Monoclinic TiNb2N3 from first principles

TiNb2N3 was modelled from TaNb2N3 (Cm; itself made from NbN by substitution) by replacing Ta by Ti.

Method
We optimised the atoms and lattice with plane-wave r2SCAN in our DFT code, keeping the symmetry. For comparison we relaxed it with PBEsol (our DFT code).

Computing times, on virtual CPUs of a shared AMD EPYC server
Method | k-points | One run
r2SCAN (our DFT code) | 13×13×6 | 82 s on 1 CPU
PBEsol (our DFT code) | 13×13×6 | 56 s on 1 CPU
revTPSS (VASP) | 13×13×6 | not given
HSE06 (our DFT code) | 11×11×5 | 3.2 min on 4 CPUs
HISS (our DFT code) | 11×11×5 | 2.4 min on 4 CPUs
RPA@r2SCAN (VASP) | n/a | not given
PBEsol+DMFT (w2dynamics) | 12×12×6 | not given
One run is the wall time to compute the 6-atom cell from scratch, at fixed geometry with those k-points, plus any analysis of its bands, orbitals and charges, which differs between methods. The RPA's time for a cell covers about twenty starts of its program, on the primitive cell and several k-meshes, which count as one run. DMFT's k-points and times are for primitive cells, which can have fewer atoms, and one run covers its bands and all the iterations of its loop.

The plasma energy is the unscreened one, from the bands' slopes on the Fermi surface, which was sampled on a fine grid of its own, and not on the k-mesh. It is not the plasmon's energy, which is shifted by transitions between bands. Among metals that have been measured, Drude fits to optical data mostly come within 10% of such values for simple and noble metals. They are up to about 40% lower for transition metals and their compounds, and lower still for strongly correlated ones. The mean over directions is a root mean square. The resistivity is only the part that phonons cause in a perfect, ordered crystal, by the Boltzmann equation with harmonic phonons and no thermal expansion. In tests, half of 74 compounds measured 1.1 to 2 times r2SCAN's value, or 1.2 to 2.1 times PBEsol's, in part from their defects. A quarter measured more, carbides often several times as much, and a few about a third less than was computed. The mean over directions is the inverse of the mean conductivity, and is near a polycrystal's value.

Structure
The crystal is monoclinic (Cm). Its primitive cell in extended XYZ format, in Å:
6
Lattice="3.7921 -1.4673 -0.0342 3.7921 1.4673 -0.0342 -1.2721 0 5.6594" pbc="T T T"
N 6.458 0 1.209
N 0.985 0 3.131
N 3.079 0 4.978
Nb 0.897 0 5.304
Nb 4.293 0 1.548
Ti 6.38 0 3.399

Properties
Formation energy (eV/atom): r2SCAN gives −1.408, PBEsol gives −1.414
Volume per atom (Å³): r2SCAN gives 10.48, PBEsol gives 10.27
Resistivity from phonons at 300 K (mean over directions), in μΩ cm: r2SCAN gives 40.8, PBEsol gives 27.8
Drude plasma energy (mean over directions), in eV: r2SCAN gives 3.16, PBEsol gives 3.19

It has no band gap in r2SCAN, and the states at the Fermi level are mainly Nb d and Ti d. It has none in HSE06 or HISS either. Dynamical mean-field theory (PBEsol+DMFT in w2dynamics; U = 3.1 eV and J = 0.48 eV on Nb d; U = 4.6 eV and J = 0.57 eV on Ti d; a static U of 6 eV on N p) describes the paramagnet at 600 K. Such results depend on U and J, and some true Mott insulators stay metals. The paramagnet is a Fermi liquid. It has a mass enhancement of 1.2 and no large unscreened d moment.

Stability
At 0 K, r2SCAN finds no imaginary vibration in a supercell of 300 atoms. The RPA's numerical error is about 5 meV per atom in a crystal with a clear gap and 15 in one without, or at times three times that, so it doesn't resolve smaller differences. In RPA@r2SCAN (VASP), at the r2SCAN geometry, this crystal's formation energy from the elements is −1.274 eV/atom.